Relaxed structures: BiSbTe3

In a sheet of BiSbTe3, one Bi atom in 4 was replaced by Mn or Pb. All runs used one cell of 20 atoms, in which the atoms and the in-plane lattice relaxed.

Mn substituting for Bi in a sheet of BiSbTe3, 1 in 4, spin-polarized, relaxed in PBEsol (GPAW):
20
Lattice="-8.4705 0 0 4.2352 -7.3252 0 0 0 20.4689" pbc="T T F"
Te -6.353 -2.51 6.488
Te -4.52 -6.229 6.748
Te 0.285 -6.229 6.748
Te -2.118 -2.192 6.761
Bi -2.118 -7.324 8.225
Sb -4.249 -3.677 8.176
Sb 0.014 -3.677 8.176
Mn -2.118 -0.015 8.464
Te 2.118 -5.011 10.067
Te -4.077 -1.186 10.106
Te -0.158 -1.186 10.106
Te -2.118 -4.832 10.203
Bi -4.247 -6.113 12.162
Bi 0.011 -6.113 12.162
Sb -6.353 -2.434 12.214
Sb -2.118 -2.405 12.206
Te -4.249 -3.588 13.894
Te 0.013 -3.588 13.894
Te -6.353 -0.067 13.915
Te -2.118 -0.061 13.976
